Relaxed structures: CdTe

Shear strain was applied to CdTe between [11-20] and [1-100]. The strain is the decrease of the right angle between them, in hundredths of a radian. Only the atoms relaxed in the strained cells.

CdTe (P63mc), relaxed in HSE06 (VASP):
{"group": "P6_3mc", "cell": {"a": 4.636, "c": 7.597}, "sites": [["Cd", "2b", "1/3", "2/3", 0.9999], ["Te", "2b", "1/3", "2/3", 0.3744]]}

CdTe (P63mc), relaxed in vdW-DF3-opt2 (Quantum ESPRESSO):
{"group": "P6_3mc", "cell": {"a": 4.63, "c": 7.615}, "sites": [["Cd", "2b", "1/3", "2/3", 0.0003], ["Te", "2b", "1/3", "2/3", 0.374]]}

CdTe (P63mc), relaxed in rSCAN (VASP):
{"group": "P6_3mc", "cell": {"a": 4.633, "c": 7.601}, "sites": [["Cd", "2b", "1/3", "2/3", 0], ["Te", "2b", "1/3", "2/3", 0.3743]]}

CdTe (P63mc), +1.2% shear strain between [11-20] and [1-100], relaxed in HSE06 (VASP):
{"group": "P2_1", "cell": {"a": 4.612, "b": 7.598, "c": 4.636, "beta": 119.48}, "sites": [["Cd", "2a", 0.3334, 0.0001, 0.6658], ["Te", "2a", 0.3333, 0.6256, 0.6703]]}

CdTe (P63mc), +1.2% shear strain between [11-20] and [1-100], relaxed in PBEsol (GPAW):
{"group": "P2_1", "cell": {"a": 4.545, "b": 7.494, "c": 4.569, "beta": 119.48}, "sites": [["Cd", "2a", 0.3334, 0, 0.666], ["Te", "2a", 0.3332, 0.6257, 0.6702]]}

CdTe (P63mc), +1.2% shear strain between [11-20] and [1-100], relaxed in r2SCAN (VASP):
{"group": "P2_1", "cell": {"a": 4.608, "b": 7.597, "c": 4.632, "beta": 119.48}, "sites": [["Cd", "2a", 0.3334, 0, 0.6659], ["Te", "2a", 0.3332, 0.6257, 0.6702]]}

CdTe (P63mc), +1.2% shear strain between [11-20] and [1-100], relaxed in vdW-DF3-opt2 (Quantum ESPRESSO):
{"group": "P2_1", "cell": {"a": 4.606, "b": 7.615, "c": 4.63, "beta": 119.48}, "sites": [["Cd", "2a", 0.3334, 0.9997, 0.6656], ["Te", "2a", 0.3332, 0.626, 0.6706]]}

CdTe (P63mc), +1.2% shear strain between [11-20] and [1-100], relaxed in rSCAN (VASP):
{"group": "P2_1", "cell": {"a": 4.609, "b": 7.601, "c": 4.633, "beta": 119.48}, "sites": [["Cd", "2a", 0.3333, 0, 0.6655], ["Te", "2a", 0.3333, 0.6257, 0.6705]]}

CdTe (P63mc), +1.2% shear strain between [11-20] and [1-100], relaxed in LDA (SIESTA):
{"group": "P2_1", "cell": {"a": 4.529, "b": 7.46, "c": 4.552, "beta": 119.48}, "sites": [["Cd", "2a", 0.3334, 0.0001, 0.6656], ["Te", "2a", 0.3332, 0.6256, 0.6707]]}

CdTe (P63mc), +2.4% shear strain between [11-20] and [1-100], relaxed in HSE06 (VASP):
{"group": "P2_1", "cell": {"a": 4.587, "b": 7.598, "c": 4.636, "beta": 118.97}, "sites": [["Cd", "2a", 0.3334, 0.0001, 0.6653], ["Te", "2a", 0.3331, 0.6256, 0.6735]]}

CdTe (P63mc), +2.4% shear strain between [11-20] and [1-100], relaxed in PBEsol (GPAW):
{"group": "P2_1", "cell": {"a": 4.521, "b": 7.494, "c": 4.569, "beta": 118.97}, "sites": [["Cd", "2a", 0.3336, 0, 0.6652], ["Te", "2a", 0.3329, 0.6257, 0.6737]]}

CdTe (P63mc), +2.4% shear strain between [11-20] and [1-100], relaxed in r2SCAN (VASP):
{"group": "P2_1", "cell": {"a": 4.584, "b": 7.597, "c": 4.632, "beta": 118.97}, "sites": [["Cd", "2a", 0.3335, 0, 0.665], ["Te", "2a", 0.333, 0.6257, 0.6738]]}

CdTe (P63mc), +2.4% shear strain between [11-20] and [1-100], relaxed in vdW-DF3-opt2 (Quantum ESPRESSO):
{"group": "P2_1", "cell": {"a": 4.582, "b": 7.615, "c": 4.63, "beta": 118.97}, "sites": [["Cd", "2a", 0.3337, 0.9997, 0.6645], ["Te", "2a", 0.3329, 0.626, 0.6744]]}

CdTe (P63mc), +2.4% shear strain between [11-20] and [1-100], relaxed in rSCAN (VASP):
{"group": "P2_1", "cell": {"a": 4.585, "b": 7.601, "c": 4.633, "beta": 118.97}, "sites": [["Cd", "2a", 0.3333, 0, 0.6646], ["Te", "2a", 0.3332, 0.6257, 0.6741]]}

CdTe (P63mc), +2.4% shear strain between [11-20] and [1-100], relaxed in LDA (SIESTA):
{"group": "P2_1", "cell": {"a": 4.505, "b": 7.46, "c": 4.552, "beta": 118.97}, "sites": [["Cd", "2a", 0.3336, 0.0001, 0.6642], ["Te", "2a", 0.3329, 0.6256, 0.6748]]}

CdTe (P63mc), +3.6% shear strain between [11-20] and [1-100], relaxed in HSE06 (VASP):
{"group": "P2_1", "cell": {"a": 4.563, "b": 7.598, "c": 4.636, "beta": 118.44}, "sites": [["Cd", "2a", 0.3336, 0.0001, 0.665], ["Te", "2a", 0.3328, 0.6256, 0.6765]]}

CdTe (P63mc), +3.6% shear strain between [11-20] and [1-100], relaxed in PBEsol (GPAW):
{"group": "P2_1", "cell": {"a": 4.498, "b": 7.494, "c": 4.569, "beta": 118.44}, "sites": [["Cd", "2a", 0.334, 0, 0.6646], ["Te", "2a", 0.3324, 0.6257, 0.6771]]}

CdTe (P63mc), +3.6% shear strain between [11-20] and [1-100], relaxed in r2SCAN (VASP):
{"group": "P2_1", "cell": {"a": 4.56, "b": 7.597, "c": 4.633, "beta": 118.44}, "sites": [["Cd", "2a", 0.3339, 0, 0.6646], ["Te", "2a", 0.3324, 0.6257, 0.677]]}

CdTe (P63mc), +3.6% shear strain between [11-20] and [1-100], relaxed in vdW-DF3-opt2 (Quantum ESPRESSO):
{"group": "P2_1", "cell": {"a": 4.558, "b": 7.615, "c": 4.631, "beta": 118.44}, "sites": [["Cd", "2a", 0.3341, 0.9996, 0.6636], ["Te", "2a", 0.3323, 0.6261, 0.678]]}

CdTe (P63mc), +3.6% shear strain between [11-20] and [1-100], relaxed in rSCAN (VASP):
{"group": "P2_1", "cell": {"a": 4.561, "b": 7.601, "c": 4.634, "beta": 118.44}, "sites": [["Cd", "2a", 0.3334, 0, 0.6643], ["Te", "2a", 0.3329, 0.6257, 0.6772]]}

CdTe (P63mc), +3.6% shear strain between [11-20] and [1-100], relaxed in LDA (SIESTA):
{"group": "P2_1", "cell": {"a": 4.481, "b": 7.46, "c": 4.553, "beta": 118.44}, "sites": [["Cd", "2a", 0.3339, 0, 0.6633], ["Te", "2a", 0.3324, 0.6257, 0.6785]]}
